Computed properties of Zr2PtPdGe2 (P-6m2)

Zr2PtPdGe2 was derived from Zr2PtPdGa2 (P-6m2) by replacing Ga by Ge.

Structure relaxed by PBEsol in our DFT code.

Computing times, on virtual CPUs of a shared AMD EPYC server
Method | k-points | One run
PBEsol (our DFT code) | 10×10×6 | 44 s on 1 CPU
r2SCAN (our DFT code) | 10×10×6 | 31 s on 1 CPU
mBEEF (VASP) | 10×10×6 | not given
HSE06 (our DFT code) | 8×8×5 | 61 s on 4 CPUs
HISS+SOC (our DFT code) | 8×8×5 | 1.9 min on 16 CPUs
One run is the wall time to compute the 6-atom cell from scratch, at fixed geometry with those k-points, plus any analysis of its bands, orbitals and charges, which differs between methods.

A machine-learned potential finds that this structure, once disturbed, distorts and gains at least 128 meV per atom. PBEsol: This metal's phonons change too much with the k-mesh or smearing to give. The plasma energy is the unscreened one, from the bands' slopes on the Fermi surface, which was sampled on a fine grid of its own, and not on the k-mesh. It is not the plasmon's energy, which is shifted by transitions between bands. Among metals that have been measured, Drude fits to optical data mostly come within 10% of such values for simple and noble metals. They are up to about 40% lower for transition metals and their compounds, and lower still for strongly correlated ones. The mean over directions is a root mean square, and can be far from the value in any one direction: here the values in the basal plane and along c differ by a factor of up to 2.4. Spin-orbit coupling can matter with Pt: in tests on metals with 5d elements, it lowered the plasma energy by 5% typically and 17% at most. The product ρλ of resistivity and mean free path follows from the Fermi surface alone, which was sampled on a fine grid of its own, and not on the k-mesh. It assumes one mean free path λ for all electrons, and gives neither ρ nor λ by itself. The smaller it is, the less resistivity a thin film's or wire's surfaces add. As a guide to real films it is rough: among metals that have been measured, fits to resistivity against thickness match it for some, and are larger for most, at times tenfold. The mean over directions is a harmonic one, and can be far from the value in any one direction: here the values in the basal plane and along c differ by a factor of up to 7.5. Spin-orbit coupling can matter with Pt: in tests on W and Pt, it raised ρλ by 10 to 25%.

The crystal is hexagonal, P-6m2 (No. 187), with a = 4.383 Å, c = 6.077 Å. Its sites are Ge 1d (1/3, 2/3, 1/2), 1e (2/3, 1/3, 0); Zr 2g (0, 0, 0.249); Pd 1c (1/3, 2/3, 0); Pt 1f (2/3, 1/3, 1/2).

Formation energy (eV/atom): PBEsol gives −0.863
Volume per atom (Å³): PBEsol gives 16.85
Drude plasma energy (mean over directions), in eV: PBEsol gives 4.91
Resistivity times mean free path, ρλ (mean over directions), in 10⁻¹⁶ Ω m²: PBEsol gives 10.1

It has no band gap in PBEsol. It has none in HSE06 or HISS+SOC either.

At 0 K, PBEsol finds it unstable, with imaginary vibration at the zone centre (down to 98i cm⁻¹).